Monoclinic In8P3As5 from first principles

The starting structure is that of InAs (F-43m), with 3/8 of the As replaced by P in one ordered arrangement.

r2SCAN: meta-GGA DFT (VASP), gave the structure
HSE06: hybrid DFT (VASP), at the r2SCAN geometry
PBEsol: plane-wave DFT (VASP), relaxed for itself

Computing times, on virtual CPUs of a shared Intel Xeon server
Method | k-points | One run
r2SCAN (VASP) | 3×6×2 | not given
r2SCAN (GPAW) | 3×6×2 | 6.7 min on 8 CPUs
PBEsol (VASP) | 3×6×2 | not given
rSCAN (VASP) | 3×6×2 | not given
HSE06 (VASP) | 2×3×1 | not given
One run is the wall time to compute the 16-atom cell from scratch, at fixed geometry with those k-points, plus any analysis of its bands, orbitals and charges, which differs between methods.

The formation energy's elemental references include orthorhombic P.

The crystal is monoclinic, Pm (No. 6), with a = 7.384 Å, b = 4.266 Å, c = 14.147 Å, β = 100.1°. Its sites are P 1a (0.750, 0, 0.2503), 1b (0.750, 1/2, 0.7507), 1a (0.250, 0, 0.7503); As 1a (0.998, 0, 0.9977), 1b (0.501, 1/2, 0.9984), 1b (0.249, 1/2, 0.2500), 1a (0.501, 0, 0.5016), 1b (0.999, 1/2, 0.5007); In 1b (0.188, 1/2, 0.0611), 1a (0.688, 0, 0.0659), 1a (0.443, 0, 0.3121), 1b (0.931, 1/2, 0.3111), 1b (0.689, 1/2, 0.5674), 1a (0.189, 0, 0.5660), 1a (0.936, 0, 0.8083), 1b (0.437, 1/2, 0.8085).

At 0 K, the machine-learned potential PET-OMat-S+D3(BJ) finds no imaginary vibration in a supercell of 32 atoms.

Band gap (eV): r2SCAN gives 0.38, HSE06 gives 0.72, PBEsol gives 0.00
Formation energy (eV/atom): r2SCAN gives −0.377, PBEsol gives −0.190
Volume per atom (Å³): r2SCAN gives 27.43, PBEsol gives 27.17
Harmonic-mean electron mass (m_e): r2SCAN gives 0.029

In r2SCAN the gap is direct; the valence edge is mainly As p; the conduction edge is mainly In s and As s.